Relaxed structures: Au2Cu2Sn

One point defect at a time was put into Au2Cu2Sn: Cu vacancy; Sn vacancy; Au vacancy. The perfect cell has 30 atoms. Its lattice was held, and the atoms relaxed.

Au2Cu2Sn (P4/mbm), relaxed in r2SCAN:
{"group": "P4/mbm", "cell": {"a": 6.95, "c": 3.398}, "sites": [["Au", "4h", 0.1577, 0.3423, 0.5], ["Cu", "4g", 0.1344, 0.6344, 0], ["Sn", "2a", 0, 0, 0]]}

Au2Cu2Sn (P4/mbm), relaxed in PBEsol:
{"group": "P4/mbm", "cell": {"a": 6.911, "c": 3.361}, "sites": [["Au", "4h", 0.1587, 0.3413, 0.5], ["Cu", "4g", 0.1337, 0.6337, 0], ["Sn", "2a", 0, 0, 0]]}

A neutral Cu vacancy in Au2Cu2Sn (P4/mbm), 30-atom cell, relaxed in r2SCAN:
{"group": "Amm2", "cell": {"a": 10.195, "b": 9.828, "c": 9.828}, "sites": [["Au", "2b", 0.5, 0, 0.1557], ["Au", "2b", 0.5, 0, 0.8513], ["Au", "4c", 0.1608, 0, 0.1598], ["Au", "4c", 0.1642, 0, 0.83], ["Au", "4e", 0.5, 0.1653, 0.4906], ["Au", "8f", 0.1584, 0.1485, 0.5172], ["Cu", "2a", 0, 0, 0.3669], ["Cu", "4c", 0.3277, 0, 0.3677], ["Cu", "4c", 0.3491, 0, 0.6325], ["Cu", "4d", 0, 0.1351, 0.9918], ["Cu", "8f", 0.3224, 0.1342, 0.9995], ["Sn", "4d", 0, 0.2435, 0.7431], ["Sn", "8f", 0.3322, 0.2499, 0.7487]]}

A neutral Cu vacancy in Au2Cu2Sn (P4/mbm), 30-atom cell, relaxed in PBEsol:
{"group": "Amm2", "cell": {"a": 10.082, "b": 9.774, "c": 9.774}, "sites": [["Au", "2b", 0.5, 0, 0.1534], ["Au", "2b", 0.5, 0, 0.8537], ["Au", "4c", 0.1603, 0, 0.8229], ["Au", "4c", 0.1608, 0, 0.1634], ["Au", "4e", 0.5, 0.1714, 0.4916], ["Au", "8f", 0.1593, 0.1482, 0.5184], ["Cu", "2a", 0, 0, 0.3703], ["Cu", "4c", 0.3321, 0, 0.3693], ["Cu", "4c", 0.3533, 0, 0.6323], ["Cu", "4d", 0, 0.1342, 0.9932], ["Cu", "8f", 0.317, 0.1325, 0.997], ["Sn", "4d", 0, 0.2462, 0.7458], ["Sn", "8f", 0.3327, 0.249, 0.2477]]}

A neutral Sn vacancy in Au2Cu2Sn (P4/mbm), 30-atom cell, relaxed in r2SCAN:
{"group": "P4/m", "cell": {"a": 6.95, "c": 10.195}, "sites": [["Au", "4k", 0.1581, 0.3398, 0.5], ["Au", "8l", 0.157, 0.3368, 0.1631], ["Cu", "4j", 0.1326, 0.6347, 0], ["Cu", "8l", 0.1322, 0.6349, 0.3339], ["Sn", "1c", 0.5, 0.5, 0], ["Sn", "2g", 0, 0, 0.2985], ["Sn", "2h", 0.5, 0.5, 0.3342]]}

A neutral Sn vacancy in Au2Cu2Sn (P4/mbm), 30-atom cell, relaxed in PBEsol:
{"group": "P4/m", "cell": {"a": 6.911, "c": 10.082}, "sites": [["Au", "4k", 0.1578, 0.3363, 0.5], ["Au", "8l", 0.158, 0.3359, 0.1635], ["Cu", "4j", 0.1316, 0.6345, 0], ["Cu", "8l", 0.1325, 0.6323, 0.3334], ["Sn", "1c", 0.5, 0.5, 0], ["Sn", "2g", 0, 0, 0.3063], ["Sn", "2h", 0.5, 0.5, 0.3338]]}

A neutral Au vacancy in Au2Cu2Sn (P4/mbm), 30-atom cell, relaxed in r2SCAN:
{"group": "Amm2", "cell": {"a": 10.195, "b": 9.828, "c": 9.828}, "sites": [["Au", "2a", 0, 0, 0.1641], ["Au", "4c", 0.3153, 0, 0.8402], ["Au", "4c", 0.342, 0, 0.1536], ["Au", "4d", 0, 0.1582, 0.49], ["Au", "8f", 0.3355, 0.1598, 0.5032], ["Cu", "2b", 0.5, 0, 0.3707], ["Cu", "2b", 0.5, 0, 0.644], ["Cu", "4c", 0.1604, 0, 0.6267], ["Cu", "4c", 0.1783, 0, 0.3605], ["Cu", "4e", 0.5, 0.1315, 0.9758], ["Cu", "8f", 0.1649, 0.1341, 0.0152], ["Sn", "4e", 0.5, 0.2415, 0.2355], ["Sn", "8f", 0.1592, 0.2394, 0.7606]]}

A neutral Au vacancy in Au2Cu2Sn (P4/mbm), 30-atom cell, relaxed in PBEsol:
{"group": "Amm2", "cell": {"a": 10.082, "b": 9.774, "c": 9.774}, "sites": [["Au", "2a", 0, 0, 0.1635], ["Au", "4c", 0.3256, 0, 0.8411], ["Au", "4c", 0.3321, 0, 0.1567], ["Au", "4d", 0, 0.157, 0.4996], ["Au", "8f", 0.3342, 0.1619, 0.5004], ["Cu", "2b", 0.5, 0, 0.3669], ["Cu", "2b", 0.5, 0, 0.6359], ["Cu", "4c", 0.1671, 0, 0.6323], ["Cu", "4c", 0.1716, 0, 0.3665], ["Cu", "4e", 0.5, 0.1308, 0.9943], ["Cu", "8f", 0.1591, 0.131, 0.0012], ["Sn", "4e", 0.5, 0.2481, 0.2461], ["Sn", "8f", 0.1619, 0.246, 0.7532]]}
